Relaxed structures: PbVO3

In PbVO3, every V atom was replaced by Ti, Cr or Hf. Each began in the structure of PbVO3, and the atoms and the lattice relaxed within its symmetry.

PbVO3 (Pm-3m), spin-polarized, unstable to distortion according to a learned potential, relaxed in PBE (GPAW):
{"group": "Pm-3m", "cell": {"a": 3.907}, "sites": [["O", "3c", 0, 0.5, 0.5], ["Pb", "1a", 0, 0, 0], ["V", "1b", 0.5, 0.5, 0.5]]}

PbCrO3 (Pm-3m), spin-polarized, not the ground state, unstable to distortion according to a learned potential, relaxed in PBE (GPAW):
{"group": "Pm-3m", "cell": {"a": 3.88}, "sites": [["Cr", "1b", 0.5, 0.5, 0.5], ["O", "3c", 0, 0.5, 0.5], ["Pb", "1a", 0, 0, 0]]}

PbHfO3 (Pm-3m), unstable to distortion according to a learned potential, relaxed in PBE (GPAW):
{"group": "Pm-3m", "cell": {"a": 4.169}, "sites": [["Hf", "1b", 0.5, 0.5, 0.5], ["O", "3c", 0, 0.5, 0.5], ["Pb", "1a", 0, 0, 0]]}

PbCrO3 (Pm-3m), held on the lattice of PbVO3, spin-polarized, relaxed in PBE (GPAW):
{"group": "Pm-3m", "cell": {"a": 3.907}, "sites": [["Cr", "1b", 0.5, 0.5, 0.5], ["O", "3c", 0, 0.5, 0.5], ["Pb", "1a", 0, 0, 0]]}

PbCrO3 (Pm-3m), held on the lattice of PbVO3, spin-polarized, relaxed in r2SCAN (VASP):
{"group": "Pm-3m", "cell": {"a": 3.878}, "sites": [["Cr", "1b", 0.5, 0.5, 0.5], ["O", "3c", 0, 0.5, 0.5], ["Pb", "1a", 0, 0, 0]]}
